Orthorhombic Ti3Zn2Cd from first principles

Ti3Zn2Cd was derived from Ti3Zn2Ga (Cmmm) by replacing Ga by Cd.

Method
The geometry is from r2SCAN (our DFT code, 500 eV cutoff) under symmetry constraints. Values from the hybrid HSE06 (our DFT code) and PBEsol (our DFT code) follow a separate relaxation.

Computing times, on virtual CPUs of a shared AMD EPYC server
Method | k-points | One run
r2SCAN (our DFT code) | 10×10×10 | 2.7 min on 1 CPU
PBEsol (our DFT code) | 10×10×10 | 93 s on 1 CPU
r2SCAN+D3(BJ) (our DFT code) | 10×10×10 | 82 s on 2 CPUs
HSE06 (our DFT code) | 8×8×8 | 2.3 min on 12 CPUs
PBEsol+DMFT (w2dynamics) | 10×8×10 | not given
One run is the wall time to compute the 6-atom cell from scratch, at fixed geometry with those k-points, plus any analysis of its bands, orbitals and charges, which differs between methods. DMFT's k-points and times are for primitive cells, which can have fewer atoms, and one run covers its bands and all the iterations of its loop.

r2SCAN tends to overstate a metal's moments. HSE06 tends to make a metal's bands too wide and its moments too large, so a GGA is often nearer to measurement. The density of states is a broadened average over interpolated bands, and can be 20% or more from the value at the Fermi level itself. The spins were started parallel, and another order may lie lower.

Properties
Formation energy (eV/atom): r2SCAN gives −0.168, HSE06 gives −0.156, PBEsol gives −0.120
Spin moment per atom (μB): r2SCAN gives 0.48, HSE06 gives 0.53, PBEsol gives 0.21
Volume per atom (Å³): r2SCAN gives 16.46, HSE06 gives 16.68, PBEsol gives 15.88
Bulk modulus (GPa): PBEsol gives 110
Density of states at E_F (states/eV per atom): r2SCAN gives 0.53, HSE06 gives 0.43, PBEsol gives 1.11
Shear modulus (GPa): PBEsol gives 41

It has no band gap in r2SCAN, and the states at the Fermi level are mainly Ti d. It has none in HSE06 either. LDA in the program VASP disagrees on the spin moment per atom, giving 0.00 μB. Dynamical mean-field theory (PBEsol+DMFT in w2dynamics; U = 3.7 eV and J = 0.57 eV on Ti d) describes the paramagnet at 600 K. Such results depend on U and J. The paramagnet is a metal whose quasiparticles are damped, so its mass enhancement is rough. It has a mass enhancement of 1.6 and no large unscreened d moment.

Stability
At 0 K, r2SCAN finds no imaginary vibration at the zone centre.

Structure
data_Ti3Zn2Cd
_symmetry_space_group_name_H-M 'Cmmm'
_symmetry_Int_Tables_number 65
_cell_length_a 4.034
_cell_length_b 12.061
_cell_length_c 4.061
_cell_angle_alpha 90
_cell_angle_beta 90
_cell_angle_gamma 90
loop_
_atom_site_label
_atom_site_fract_x
_atom_site_fract_y
_atom_site_fract_z
Ti1 0 0 0
Ti2 0 0.3291 0
Zn1 0 0.1702 0.5
Cd1 0 0.5 0.5